Hexagonal CsAcTe2 from first principles

The starting structure is a calculated one from the Alexandria database (agm005674213).

Structure relaxed by r2SCAN in our DFT code. Also run on that structure: the hybrid HSE06 (VASP). Relaxed separately: PBEsol (our DFT code) and r2SCAN+D4+SOC (our DFT code).

Computing times, on virtual CPUs of a shared AMD EPYC server
Method | k-points | One run
r2SCAN (our DFT code) | 6×6×2 | 68 s on 1 CPU
PBEsol (our DFT code) | 6×6×2 | 42 s on 1 CPU
MVS (VASP) | 6×6×2 | not given
r2SCAN+D4+SOC (our DFT code) | 6×6×2 | 46 s on 4 CPUs
DD-PBE0 (VASP) | 3×3×1 | not given
HSE06 (VASP) | 3×3×1 | not given
One run is the wall time to compute the 8-atom cell from scratch, at fixed geometry with those k-points, plus any analysis of its bands, orbitals and charges, which differs between methods. One run of DD-PBE0 (VASP) leaves out the run for its permittivity.

Band gap (eV): r2SCAN gives 2.30, HSE06 gives 2.63, PBEsol gives 1.79, r2SCAN+D4+SOC gives 2.00
Formation energy (eV/atom): r2SCAN gives −1.798, PBEsol gives −1.473, r2SCAN+D4+SOC gives −1.775
Volume per atom (Å³): r2SCAN gives 46.63, PBEsol gives 44.25, r2SCAN+D4+SOC gives 45.95
Mean static permittivity: r2SCAN gives 10.7, PBEsol gives 11.9
Bulk modulus (GPa): PBEsol gives 25
Harmonic-mean electron mass (m_e): r2SCAN gives 0.518, PBEsol gives 0.483, r2SCAN+D4+SOC gives 0.509
Harmonic-mean hole mass (m_e): r2SCAN gives 0.74, r2SCAN+D4+SOC gives 0.66

In r2SCAN the gap is indirect; the valence edge is mainly Te p; the conduction edge is mainly Ac d.

At 0 K, r2SCAN finds no imaginary vibration at the zone centre.

The crystal is hexagonal (P63/mmc). Its primitive cell in POSCAR format:
CsAcTe2
1.0
4.899 0 0
-2.4495 4.2426 0
0 0 17.9478
Te Cs Ac
4 2 2
Direct
0.3333 0.6667 0.6014
0.6667 0.3333 0.3986
0.6667 0.3333 0.1014
0.3333 0.6667 0.8986
0.3333 0.6667 0.25
0.6667 0.3333 0.75
0 0 0
0 0 0.5

Cs has 6 Te at 3.89 Å; Ac has 6 Te at 3.36 Å.